Relaxed structures: Pb2STe

In Pb2STe, one Pb atom in 16 (next to 4 S and 2 Te) was replaced by Sn or Sb. All runs used one cell of 32 atoms, in which the atoms and the lattice relaxed.

Pb2STe (P-1), relaxed in r2SCAN+rVV10:
{"group": "P-1", "cell": {"a": 4.388, "b": 7.538, "c": 7.663, "alpha": 98.89, "beta": 106.44, "gamma": 90.03}, "sites": [["Pb", "1a", 0, 0, 0], ["Pb", "1e", 0.5, 0.5, 0], ["Pb", "2i", 0.2374, 0.7793, 0.4745], ["S", "2i", 0.3846, 0.1302, 0.7718], ["Te", "2i", 0.1347, 0.3765, 0.2716]]}

Pb2STe (P-1), relaxed in r2SCAN50:
{"group": "P-1", "cell": {"a": 4.378, "b": 7.54, "c": 7.67, "alpha": 81.08, "beta": 73.44, "gamma": 89.99}, "sites": [["Pb", "1a", 0, 0, 0], ["Pb", "1e", 0.5, 0.5, 0], ["Pb", "2i", 0.2345, 0.7742, 0.5298], ["S", "2i", 0.3856, 0.1318, 0.2288], ["Te", "2i", 0.1353, 0.376, 0.7296]]}

Sn substituting for Pb (next to 4 S and 2 Te) in Pb2STe (P-1), 1 in 16, relaxed in r2SCAN:
{"group": "P-1", "cell": {"a": 9.894, "b": 9.945, "c": 11.615, "alpha": 88.94, "beta": 64.85, "gamma": 71.67}, "sites": [["Pb", "1g", 0, 0.5, 0.5], ["Pb", "2i", 0.1175, 0.0668, 0.2873], ["Pb", "2i", 0.1178, 0.5618, 0.7888], ["Pb", "2i", 0.2497, 0.6279, 0.1246], ["Pb", "2i", 0.2497, 0.1205, 0.6268], ["Pb", "2i", 0.381, 0.6831, 0.4615], ["Pb", "2i", 0.3823, 0.1836, 0.9614], ["Pb", "2i", 0.4998, 0.25, 0.2506], ["S", "2i", 0.1905, 0.8576, 0.7285], ["S", "2i", 0.1931, 0.3548, 0.2232], ["S", "2i", 0.2997, 0.8979, 0.0264], ["S", "2i", 0.3078, 0.3973, 0.5255], ["Sn", "1a", 0, 0, 0], ["Te", "2i", 0.0679, 0.7896, 0.4129], ["Te", "2i", 0.0684, 0.2856, 0.9148], ["Te", "2i", 0.4313, 0.9614, 0.3364], ["Te", "2i", 0.4322, 0.4594, 0.8364]]}

Sn substituting for Pb (next to 4 S and 2 Te) in Pb2STe (P-1), 1 in 16, relaxed in PBEsol:
{"group": "P-1", "cell": {"a": 9.756, "b": 9.796, "c": 11.467, "alpha": 88.94, "beta": 64.85, "gamma": 71.79}, "sites": [["Pb", "1g", 0, 0.5, 0.5], ["Pb", "2i", 0.1176, 0.0706, 0.287], ["Pb", "2i", 0.1188, 0.5664, 0.7886], ["Pb", "2i", 0.2494, 0.6264, 0.1243], ["Pb", "2i", 0.25, 0.1234, 0.6257], ["Pb", "2i", 0.3798, 0.681, 0.4637], ["Pb", "2i", 0.3827, 0.1794, 0.9623], ["Pb", "2i", 0.4996, 0.7501, 0.7502], ["S", "2i", 0.1902, 0.8563, 0.7296], ["S", "2i", 0.194, 0.3547, 0.2236], ["S", "2i", 0.2993, 0.8984, 0.0255], ["S", "2i", 0.3067, 0.3957, 0.5255], ["Sn", "1a", 0, 0, 0], ["Te", "2i", 0.0691, 0.7909, 0.4129], ["Te", "2i", 0.0695, 0.2867, 0.9147], ["Te", "2i", 0.4306, 0.9595, 0.3366], ["Te", "2i", 0.4319, 0.458, 0.8359]]}

Sn substituting for Pb (next to 4 S and 2 Te) in Pb2STe (P-1), 1 in 16, relaxed in HSE06:
{"group": "P-1", "cell": {"a": 9.874, "b": 9.897, "c": 11.608, "alpha": 75.41, "beta": 64.85, "gamma": 71.93}, "sites": [["Pb", "1h", 0.5, 0.5, 0.5], ["Pb", "2i", 0.0927, 0.4373, 0.7894], ["Pb", "2i", 0.1233, 0.881, 0.6273], ["Pb", "2i", 0.1585, 0.3183, 0.461], ["Pb", "2i", 0.2503, 0.7494, 0.2511], ["Pb", "2i", 0.3428, 0.183, 0.0394], ["Pb", "2i", 0.3743, 0.6285, 0.8756], ["Pb", "2i", 0.4063, 0.0676, 0.7121], ["S", "2i", 0.0819, 0.1429, 0.7284], ["S", "2i", 0.166, 0.6007, 0.525], ["S", "2i", 0.3273, 0.8981, 0.9737], ["S", "2i", 0.4156, 0.3538, 0.7764], ["Sn", "1a", 0, 0, 0], ["Te", "2i", 0.0173, 0.714, 0.9149], ["Te", "2i", 0.2318, 0.0387, 0.3361], ["Te", "2i", 0.269, 0.459, 0.1637], ["Te", "2i", 0.4803, 0.79, 0.587]]}

Sn substituting for Pb (next to 4 S and 2 Te) in Pb2STe (P-1), 1 in 16, relaxed in r2SCAN50 (doubtful: the cells may differ in a second way, such as a distortion that only some of them made, so their differences needn't come from the stated change):
{"group": "P-1", "cell": {"a": 9.866, "b": 9.91, "c": 11.545, "alpha": 89.51, "beta": 65.27, "gamma": 72.04}, "sites": [["Pb", "1g", 0, 0.5, 0.5], ["Pb", "2i", 0.1174, 0.5586, 0.7925], ["Pb", "2i", 0.119, 0.066, 0.2864], ["Pb", "2i", 0.2466, 0.0995, 0.6349], ["Pb", "2i", 0.2493, 0.6415, 0.1221], ["Pb", "2i", 0.375, 0.6792, 0.4577], ["Pb", "2i", 0.3894, 0.1837, 0.9541], ["Pb", "2i", 0.4661, 0.266, 0.2657], ["S", "2i", 0.1807, 0.8605, 0.7304], ["S", "2i", 0.1912, 0.3514, 0.2257], ["S", "2i", 0.296, 0.897, 0.0327], ["S", "2i", 0.3086, 0.4121, 0.5208], ["Sn", "1a", 0, 0, 0], ["Te", "2i", 0.0679, 0.2858, 0.9157], ["Te", "2i", 0.0681, 0.7889, 0.4111], ["Te", "2i", 0.4319, 0.4562, 0.8366], ["Te", "2i", 0.435, 0.9669, 0.3363]]}

Sb substituting for Pb (next to 4 S and 2 Te) in Pb2STe (P-1), 1 in 16, relaxed in r2SCAN:
{"group": "P-1", "cell": {"a": 9.889, "b": 10.04, "c": 11.493, "alpha": 76.37, "beta": 64.55, "gamma": 71.64}, "sites": [["Pb", "1h", 0.5, 0.5, 0.5], ["Pb", "2i", 0.0939, 0.4357, 0.7858], ["Pb", "2i", 0.1221, 0.8755, 0.6279], ["Pb", "2i", 0.157, 0.3162, 0.4625], ["Pb", "2i", 0.2535, 0.7474, 0.2529], ["Pb", "2i", 0.3376, 0.1813, 0.0392], ["Pb", "2i", 0.3756, 0.6241, 0.8741], ["Pb", "2i", 0.3995, 0.0634, 0.7148], ["S", "2i", 0.0789, 0.137, 0.7433], ["S", "2i", 0.1675, 0.6104, 0.5239], ["S", "2i", 0.3115, 0.9061, 0.9737], ["S", "2i", 0.4176, 0.359, 0.7785], ["Sb", "1a", 0, 0, 0], ["Te", "2i", 0.0142, 0.7136, 0.9196], ["Te", "2i", 0.2305, 0.0398, 0.3389], ["Te", "2i", 0.2672, 0.4576, 0.1674], ["Te", "2i", 0.4814, 0.7885, 0.5878]]}

Sb substituting for Pb (next to 4 S and 2 Te) in Pb2STe (P-1), 1 in 16, relaxed in PBEsol:
{"group": "P-1", "cell": {"a": 9.739, "b": 9.837, "c": 11.373, "alpha": 76.2, "beta": 64.91, "gamma": 71.73}, "sites": [["Pb", "1h", 0.5, 0.5, 0.5], ["Pb", "2i", 0.0945, 0.4341, 0.7842], ["Pb", "2i", 0.1242, 0.8754, 0.6265], ["Pb", "2i", 0.1555, 0.3199, 0.4661], ["Pb", "2i", 0.2503, 0.7506, 0.2495], ["Pb", "2i", 0.3441, 0.1778, 0.0367], ["Pb", "2i", 0.3733, 0.6241, 0.8757], ["Pb", "2i", 0.4048, 0.0713, 0.7125], ["S", "2i", 0.0779, 0.1396, 0.7409], ["S", "2i", 0.1677, 0.6075, 0.5246], ["S", "2i", 0.3111, 0.9011, 0.9748], ["S", "2i", 0.4177, 0.3556, 0.7771], ["Sb", "1a", 0, 0, 0], ["Te", "2i", 0.0112, 0.7162, 0.9195], ["Te", "2i", 0.2314, 0.0411, 0.3382], ["Te", "2i", 0.268, 0.4549, 0.1659], ["Te", "2i", 0.4826, 0.7907, 0.5877]]}

Sb substituting for Pb (next to 4 S and 2 Te) in Pb2STe (P-1), 1 in 16, relaxed in r2SCAN+rVV10:
{"group": "P-1", "cell": {"a": 9.829, "b": 9.972, "c": 11.408, "alpha": 76.49, "beta": 64.56, "gamma": 71.6}, "sites": [["Pb", "1h", 0.5, 0.5, 0.5], ["Pb", "2i", 0.0946, 0.436, 0.785], ["Pb", "2i", 0.1225, 0.876, 0.628], ["Pb", "2i", 0.1562, 0.3181, 0.4646], ["Pb", "2i", 0.2516, 0.7493, 0.2514], ["Pb", "2i", 0.3412, 0.1807, 0.0382], ["Pb", "2i", 0.374, 0.6256, 0.8755], ["Pb", "2i", 0.4019, 0.0678, 0.7138], ["S", "2i", 0.0781, 0.1373, 0.7423], ["S", "2i", 0.1678, 0.6093, 0.5237], ["S", "2i", 0.312, 0.903, 0.9741], ["S", "2i", 0.4172, 0.3579, 0.7778], ["Sb", "1a", 0, 0, 0], ["Te", "2i", 0.0127, 0.7141, 0.9198], ["Te", "2i", 0.2313, 0.0402, 0.3385], ["Te", "2i", 0.2679, 0.4565, 0.1671], ["Te", "2i", 0.4817, 0.7897, 0.5876]]}

Sb substituting for Pb (next to 4 S and 2 Te) in Pb2STe (P-1), 1 in 16, relaxed in HSE06:
{"group": "P-1", "cell": {"a": 9.886, "b": 9.893, "c": 11.534, "alpha": 89.07, "beta": 65.0, "gamma": 72.02}, "sites": [["Pb", "1g", 0, 0.5, 0.5], ["Pb", "2i", 0.117, 0.0651, 0.2864], ["Pb", "2i", 0.1214, 0.57, 0.7886], ["Pb", "2i", 0.2472, 0.6188, 0.1285], ["Pb", "2i", 0.2514, 0.13, 0.6233], ["Pb", "2i", 0.3778, 0.1752, 0.9609], ["Pb", "2i", 0.3821, 0.6809, 0.4587], ["Pb", "2i", 0.4998, 0.7497, 0.7513], ["S", "2i", 0.176, 0.8587, 0.7443], ["S", "2i", 0.1933, 0.3551, 0.2227], ["S", "2i", 0.2858, 0.9081, 0.0248], ["S", "2i", 0.3084, 0.3933, 0.5246], ["Sb", "1a", 0, 0, 0], ["Te", "2i", 0.0668, 0.2815, 0.9186], ["Te", "2i", 0.0691, 0.7887, 0.4124], ["Te", "2i", 0.4323, 0.9602, 0.3381], ["Te", "2i", 0.435, 0.4567, 0.8337]]}
